Relaxed structures: WNbSe3Te

Biaxial strain was applied to WNbSe3Te in the (0001) plane. Positive strain is tensile. The atoms and the rest of the lattice relaxed, so that the only stress is the imposed one.

WNbSe3Te (P3m1), +1% biaxial strain in the (0001) plane, relaxed in rev-vdW-DF2 (VASP):
{"group": "P3m1", "cell": {"a": 3.47, "c": 13.045}, "sites": [["Nb", "1b", "1/3", "2/3", 0.2537], ["Se", "1b", "1/3", "2/3", 0.6166], ["Se", "1c", "2/3", "1/3", 0.1255], ["Se", "1c", "2/3", "1/3", 0.3821], ["Te", "1b", "1/3", "2/3", 0.8825], ["W", "1c", "2/3", "1/3", 0.7394]]}

WNbSe3Te (P3m1), +2% biaxial strain in the (0001) plane, relaxed in rev-vdW-DF2 (VASP):
{"group": "P3m1", "cell": {"a": 3.505, "c": 12.991}, "sites": [["Nb", "1b", "1/3", "2/3", 0.2538], ["Se", "1b", "1/3", "2/3", 0.6171], ["Se", "1c", "2/3", "1/3", 0.126], ["Se", "1c", "2/3", "1/3", 0.3818], ["Te", "1b", "1/3", "2/3", 0.8821], ["W", "1c", "2/3", "1/3", 0.7393]]}

WNbSe3Te (P3m1), +3% biaxial strain in the (0001) plane, relaxed in rev-vdW-DF2 (VASP):
{"group": "P3m1", "cell": {"a": 3.539, "c": 12.936}, "sites": [["Nb", "1b", "1/3", "2/3", 0.2537], ["Se", "1b", "1/3", "2/3", 0.6175], ["Se", "1c", "2/3", "1/3", 0.1263], ["Se", "1c", "2/3", "1/3", 0.3814], ["Te", "1b", "1/3", "2/3", 0.8817], ["W", "1c", "2/3", "1/3", 0.7393]]}

WNbSe3Te (P3m1), +3% biaxial strain in the (0001) plane, other dimensions held, relaxed in rev-vdW-DF2 (VASP):
{"group": "P3m1", "cell": {"a": 3.539, "c": 13.106}, "sites": [["Nb", "1b", "1/3", "2/3", 0.2538], ["Se", "1b", "1/3", "2/3", 0.619], ["Se", "1c", "2/3", "1/3", 0.1277], ["Se", "1c", "2/3", "1/3", 0.38], ["Te", "1b", "1/3", "2/3", 0.8801], ["W", "1c", "2/3", "1/3", 0.7394]]}
